Crystal record: Nb3V3C4 (Amm2)

Nb3V3C4 was modelled from Nb3B2 (P4/mbm) by replacing B by C, then replacing 50% of the Nb by V in an ordered pattern.

How was it computed?
We optimised the atoms and lattice with plane-wave r2SCAN in our DFT code, keeping the symmetry. For comparison we relaxed it with the hybrid HSE06 (our DFT code) and PBEsol (our DFT code).

Computing times, on virtual CPUs of a shared AMD EPYC server
Method | k-points | One run
r2SCAN (our DFT code) | 5×5×9 | 43 s on 1 CPU
r2SCAN (VASP) | 5×5×9 | not given
PBEsol (our DFT code) | 5×5×9 | 30 s on 1 CPU
r2SCAN-L (VASP) | 5×5×9 | not given
LAK (VASP) | 5×5×9 | not given
HSE06 (our DFT code) | 5×5×9 | 72 s on 4 CPUs
One run is the wall time to compute the 10-atom cell from scratch, at fixed geometry with those k-points, plus any analysis of its bands, orbitals and charges, which differs between methods.

The formation energy's elemental references include diamond-cubic C. HSE06 tends to make a metal's bands too wide and its moments too large, so a GGA is often nearer to measurement. The density of states is a broadened average over interpolated bands, and can be 20% or more from the value at the Fermi level itself.

What does the calculation predict?
Property | Method and value
Formation energy (eV/atom) | r2SCAN gives −0.230, HSE06 gives −0.249, PBEsol gives −0.219
Volume per atom (Å³) | r2SCAN gives 10.84, HSE06 gives 10.64, PBEsol gives 10.58
Bulk modulus (GPa) | r2SCAN gives 266, HSE06 gives 285, PBEsol gives 277
Density of states within 0.4 eV of E_F (states/eV per atom) | r2SCAN gives 0.49, HSE06 gives 0.35, PBEsol gives 0.52

It has no band gap in r2SCAN, and the states at the Fermi level are mainly V d and Nb d. It has none in HSE06 either.

What is known of its stability?
At 0 K, PBEsol finds no imaginary vibration at the zone centre. Its r2SCAN energy of mixing from Nb3C2 and V3C2 in the P4/mbm structure is +152 meV/atom.

Where are the atoms?
The crystal is orthorhombic (Amm2). Its primitive cell in extended XYZ format, in Å:
10
Lattice="5.9794 0.0299 0 0.0299 5.9794 0 0 0 3.0325" pbc="T T T"
C 2.086 5.062 0
C 3.922 0.949 0
C 0.893 2.112 0
C 5.163 3.851 0
Nb 0.052 0.012 0
Nb 2.992 2.952 0
Nb 3.887 5.127 1.516
V 0.909 3.842 1.516
V 5.142 2.125 1.516
V 1.996 1.008 1.516